Relaxed structures: HfSnO4

In HfSnO4, every Hf atom was replaced by Ti or Zr. Each began in the structure of HfSnO4, and the atoms and the lattice relaxed within its symmetry.

TiSnO4 (Cmmm), held on the lattice of HfSnO4, relaxed in r2SCAN (VASP):
{"group": "Cmmm", "cell": {"a": 6.769, "b": 6.819, "c": 3.197}, "sites": [["O", "4g", 0.1843, 0.5, 0], ["O", "4j", 0, 0.2008, 0.5], ["Sn", "2a", 0, 0, 0], ["Ti", "2c", 0, 0.5, 0.5]]}
